Hexagonal Ti2Pb from first principles

This crystal was built from Ti2Sn (P63/mmc) by replacing Sn by Pb.

How was it computed?
The geometry is from r2SCAN (our DFT code, 500 eV cutoff) under symmetry constraints. Values from the hybrid HSE06 (our DFT code), PBEsol (our DFT code) and the machine-learned potential PET-OMat-S follow a separate relaxation.

Computing times, on virtual CPUs of a shared AMD EPYC server
Method | k-points | One run
r2SCAN (our DFT code) | 9×9×7 | 30 s on 1 CPU
r2SCAN (VASP) | 9×9×7 | not given
PBEsol (our DFT code) | 9×9×7 | 15 s on 1 CPU
r2SCAN+SOC (VASP) | 9×9×7 | not given
r2SCAN (our DFT code, second run) | 9×9×7 | 14 s on 1 CPU
HSE06 (our DFT code) | 9×9×7 | 28 s on 8 CPUs
PET-OMat-S | n/a | under 1 s on 1 CPU
One run is the wall time to compute the 6-atom cell from scratch, at fixed geometry with those k-points, plus any analysis of its bands, orbitals and charges, which differs between methods.

HSE06 tends to make a metal's bands too wide and its moments too large, so a GGA is often nearer to measurement. The density of states is a broadened average over interpolated bands, and can be 20% or more from the value at the Fermi level itself. A review of the runs doubts the density of states, as the average over energy may be far from the value at the Fermi level itself, and can even change the other way.

Where are the atoms?
The crystal is hexagonal (P63/mmc). Its primitive cell in fractional coordinates:
a, b, c = 4.805, 4.805, 5.691 Å; α, β, γ = 90°, 90°, 120°
Ti 0 0 0
Ti 0 0 0.5
Ti 0.3333 0.6667 0.25
Ti 0.6667 0.3333 0.75
Pb 0.3333 0.6667 0.75
Pb 0.6667 0.3333 0.25

What does the calculation predict?
Property | Method and value
Formation energy (eV/atom) | r2SCAN gives −0.117, HSE06 gives −0.089, PBEsol gives −0.098, PET-OMat-S gives −0.030
Volume per atom (Å³) | r2SCAN gives 18.97, HSE06 gives 18.72, PBEsol gives 18.51, PET-OMat-S gives 19.32
Bulk modulus (GPa) | HSE06 gives 119, PBEsol gives 116, PET-OMat-S gives 100
Density of states at E_F (states/eV per atom) | r2SCAN gives 0.63, HSE06 gives 0.28, PBEsol gives 0.78
Shear modulus (GPa) | HSE06 gives 60, PBEsol gives 53, PET-OMat-S gives 42
Debye temperature from elasticity (K) | HSE06 gives 325, PBEsol gives 303, PET-OMat-S gives 274

It has no band gap in r2SCAN, and the states at the Fermi level are mainly Ti d. It has none in HSE06 either.

What is known of its stability?
At 0 K, r2SCAN finds no imaginary vibration at the zone centre.